Crystal record: Na3AsSe4 (P-421c)

The starting structure is that of Na3PS4 (P-42_1c), with P replaced by As and S replaced by Se.

PBEsol: plane-wave DFT (VASP), gave the structure
HSE06@PBE: hybrid DFT (GPAW), at the PBEsol geometry
PET-OMat-S: machine-learned potential, relaxed for itself
r2SCAN: meta-GGA DFT (VASP), at the PBEsol geometry

Computing times, on virtual CPUs of a shared server
Method | k-points | One run
PBEsol (VASP) | 3×3×3 | not given
r2SCAN (VASP) | 3×3×3 | not given
HSE06@PBE (GPAW) | 2×2×2 | 82 s on 4 CPUs
PET-OMat-S | n/a | under 1 s on 1 CPU
One run is the wall time to compute the 16-atom cell from scratch, at fixed geometry with those k-points, plus any analysis of its bands, orbitals and charges, which differs between methods.

Property | Method and value
Band gap (eV) | PBEsol gives 0.38, HSE06@PBE gives 1.27, r2SCAN gives 0.74
Formation energy (eV/atom) | PBEsol gives −0.676, PET-OMat-S gives −0.700
Volume per atom (Å³) | PBEsol gives 24.19, PET-OMat-S gives 25.92
Bulk modulus (GPa) | PET-OMat-S gives 19
Harmonic-mean electron mass (m_e) | PBEsol gives 0.441
Harmonic-mean hole mass (m_e) | PBEsol gives 0.73

In PBEsol the gap is direct; the valence edge is mainly Se p; the conduction edge is mainly Se p and As s.

At 0 K, PET-OMat-S finds no imaginary vibration at the zone centre.

The crystal is tetragonal (P-421c). Its primitive cell in extended XYZ format, in Å:
16
Lattice="-7.2758 0 0 0 -7.2758 0 0 0 7.3127" pbc="T T T"
Na 0 -3.638 3.409
Na -3.638 0 3.904
Na -3.638 0 0.247
Na 0 -3.638 7.066
Na 0 0 0
Na -3.638 -3.638 3.656
As 0 0 3.656
As -3.638 -3.638 0
Se -2.215 -2.349 1.352
Se -2.349 -5.061 5.961
Se -4.927 -2.215 5.961
Se -5.853 -1.289 2.304
Se -1.423 -5.987 2.304
Se -5.061 -4.927 1.352
Se -1.289 -1.423 5.008
Se -5.987 -5.853 5.008

As has 4 Se at 2.35 Å.